Tetragonal Ti8Co5Ir3 from first principles

This crystal was derived from TiIr (P4/mmm) by replacing 62.5% of the Ir by Co in an ordered pattern.

The geometry is from r2SCAN (our DFT code, 500 eV cutoff) under symmetry constraints. Single-point runs followed with the hybrid HSE06 (our DFT code). Values from PBEsol (our DFT code) and the machine-learned potential PET-OMat-S follow a separate relaxation.

Computing times, on virtual CPUs of a shared Intel Xeon server
Method | k-points | One run
r2SCAN (our DFT code) | 6×6×6 | 2.9 min on 6 CPUs
r2SCAN (VASP) | 6×6×6 | not given
PBEsol (our DFT code) | 6×6×6 | 2.2 min on 4 CPUs
r2SCAN (our DFT code, second run) | 6×6×6 | 3.7 min on 2 CPUs
HSE06 (our DFT code) | 6×6×6 | 6.3 min on 16 CPUs
HSE12 (our DFT code) | 6×6×6 | 9.6 min on 16 CPUs
PET-OMat-S | n/a | under 1 s on 1 CPU
PBEsol+DMFT (w2dynamics) | 6×6×6 | not given
One run is the wall time to compute the 16-atom cell from scratch, at fixed geometry with those k-points, plus any analysis of its bands, orbitals and charges, which differs between methods. DMFT's k-points and times are for primitive cells, which can have fewer atoms, and one run covers its bands and all the iterations of its loop.

r2SCAN tends to overstate a metal's moments. HSE06 tends to make a metal's bands too wide and its moments too large, so a GGA is often nearer to measurement. The density of states is a broadened average over interpolated bands, and can be 20% or more from the value at the Fermi level itself. Bulk Ti8Co5Ir3 was computed with parallel spins. At its relaxed geometry under PBEsol, the lower of two antiparallel starts ends within 15 meV per magnetic atom, so the true order is left open. That test may not hold for r2SCAN, which finds much larger moments.

The crystal is tetragonal, I4/mmm (No. 139), with a = 8.631 Å, c = 6.030 Å. Its sites are Ti 16n (0, 0.247, 0.246); Co 8h (0.250, 0.250, 0), 2a (0, 0, 0); Ir 4c (0, 1/2, 0), 2b (0, 0, 1/2).

At 0 K, PET-OMat-S finds no imaginary vibration at the zone centre.

Formation energy (eV/atom): r2SCAN gives −0.665, PBEsol gives −0.577, PET-OMat-S gives −0.579
Spin moment per atom (μB): r2SCAN gives 0.44, HSE06 gives 0.47, PBEsol gives 0.41
Volume per atom (Å³): r2SCAN gives 14.04, PBEsol gives 13.59, PET-OMat-S gives 14.12
Bulk modulus (GPa): PET-OMat-S gives 174
Density of states within 0.4 eV of E_F (states/eV per atom): r2SCAN gives 0.61, HSE06 gives 0.40, PBEsol gives 0.99

It has no band gap in r2SCAN, and the states at the Fermi level are mainly Ti d. It has none in HSE06 or HSE12 either. Dynamical mean-field theory (PBEsol+DMFT in w2dynamics; U = 7.3 eV and J = 0.88 eV on Co d; U = 3.7 eV and J = 0.57 eV on Ti d) describes the paramagnet at 600 K. Such results depend on U and J. The paramagnet is a metal whose quasiparticles are damped, so its mass enhancement is rough. It has a mass enhancement of 2.0 and unscreened d moments of up to 0.8 μB.